Relaxed structures: AuAlC2N4

The amount of B in AuAlC2N4 was varied, by putting it in place of one C atom in cells of 24 and 16 atoms. In each cell the atoms and the lattice relaxed.

AuAlC2N4 (C2/m), relaxed in PBE (GPAW):
{"group": "C2/m", "cell": {"a": 9.773, "b": 3.162, "c": 6.399, "beta": 93.78}, "sites": [["Al", "2d", 0, 0.5, 0.5], ["Au", "2a", 0, 0, 0], ["C", "4i", 0.2058, 0, 0.3206], ["N", "4i", 0.0733, 0, 0.3203], ["N", "4i", 0.1729, 0.5, 0.6694]]}

B substituting for C in AuAlC2N4 (C2/m), 16.7% B, spin-polarized, relaxed in PBE (GPAW):
24
Lattice="-0.5198 0 6.3096 -4.8757 -4.6859 -0.6654 4.8757 -4.6859 0.6654" pbc="T T T"
N -3.37 -6.237 1.615
N -3.37 -3.135 1.615
C -2.192 -6.246 1.731
C -2.192 -3.126 1.731
N -0.907 -6.265 1.895
N -0.907 -3.107 1.895
N 1.477 -4.686 2.313
C 2.659 -4.686 2.388
N 3.946 -4.686 2.534
Al -0.246 -7.85 3.174
Al -0.298 -4.686 3.198
Al -0.246 -1.522 3.174
N -4.539 -4.686 3.693
B -3.177 -4.686 3.978
N -1.894 -4.686 4.143
N 0.403 -6.287 4.4
N 0.403 -3.084 4.4
C 1.681 -6.273 4.574
C 1.681 -3.099 4.574
N 2.859 -6.249 4.666
N 2.859 -3.123 4.666
Au -0.552 -6.266 6.284
Au -0.552 -3.106 6.284
Au 4.336 -4.686 6.924

B substituting for C in AuAlC2N4 (C2/m), 25% B, relaxed in PBE (GPAW):
16
Lattice="4.8837 -1.5456 0.5898 -0.0129 -6.2508 -0.0726 0.5895 3.0547 -6.1854" pbc="T T T"
N 2.036 -1.575 -4.066
N 2.026 -4.715 -4.02
C 3.216 -1.565 -3.959
C 3.21 -4.709 -3.941
N 4.497 -4.696 -3.811
N 4.497 -1.565 -3.793
Al 0.299 -1.574 -3.139
Al 5.152 -6.3 -2.502
N 0.959 -3.127 -1.935
N 0.934 -0.093 -1.922
C 2.238 -3.142 -1.774
N 3.416 -3.171 -1.702
B 2.275 -0.079 -1.595
N 3.555 -6.291 -1.498
Au 4.846 -4.631 0.511
Au 4.808 -1.552 0.504
